Tetragonal V9FeC6 from first principles

The starting structure is that of Cr9FeB6 (I4/m), with Cr replaced by V, and B replaced by C.

Method
VASP relaxed the atoms and the lattice in PBE, with PBE PAW potentials (C, V_pv, Fe_pv), a 520 eV cutoff, Gaussian smearing of 0.1 eV and 7×7×7 k-points along the computed cell's own vectors. The spins are collinear and spin–orbit coupling is left out, so no moment has an orbital part. An atom's moment is the part within a sphere round it, so the atoms' moments needn't add up to the cell's. In a test, such moments on V to Ni lay typically 0.2 to 0.4 μB from measured ordered moments.

Computing times, on virtual CPUs of a shared server
Method | k-points | Work | Runs | Total CPU time
PBE (VASP) | 7×7×7 | 1 cell of 16 atoms, relaxed | 4 | 84 min
A total includes any relaxation, mostly from another method's geometry, and further runs for band edges, spin states, other properties or references, whose cells and meshes can differ.

The PBE formation energy is against the pure elements, each relaxed by the same method, and has no fitted corrections. In a test on known compounds, such values lay typically 0.05 eV per atom from measured enthalpies, and over 0.18 in one case of ten. It doesn't show whether the crystal is stable against other compounds.

Structure
The crystal is tetragonal (I4/m). Its 16-atom cell in extended XYZ format, in Å:
16
Lattice="-2.6745 2.6745 5.2139 2.6745 -2.6745 5.2139 2.6745 2.6745 -5.2139" pbc="T T T"
C -0.605 2.082 5.214
C 3.28 0.592 0
C 0.592 2.069 0
C 2.082 0.605 5.214
C 0 0 2.754
C 0 0 7.674
V 0.9 3.611 -1.532
V 1.775 -0.936 3.682
V 1.738 0.9 -1.532
V 0.936 1.775 3.682
V 1.775 -0.936 6.746
V 0.9 3.611 1.532
V 0.936 1.775 6.746
V 1.738 0.9 1.532
V 0 0 5.214
Fe 0 0 0

Spin moments in μB, in the same order of atoms:
PBE: −0.01 −0.01 −0.01 −0.01 0.01 0.01 0.01 0.01 0.01 0.01 0.01 0.01 0.01 0.01 −0.03 1.23

Results
Property | Method and value
Net spin moment of the 16-atom cell | PBE gives 1.29 μB
Formation energy | PBE gives −0.327 eV/atom
Volume | PBE gives 9.32 Å³ per atom

In PBE the state given has parallel spins, and no gap or one of under 0.1 eV. Its spins started with sizes of 2.5 μB on V and 3 μB on Fe. The crystal was relaxed from a start with parallel spins. No other order was tried, so the true one is left open. The relaxation kept the symmetry of the atoms and their starting spins. Any distortions of under 0.02 Å were then averaged out.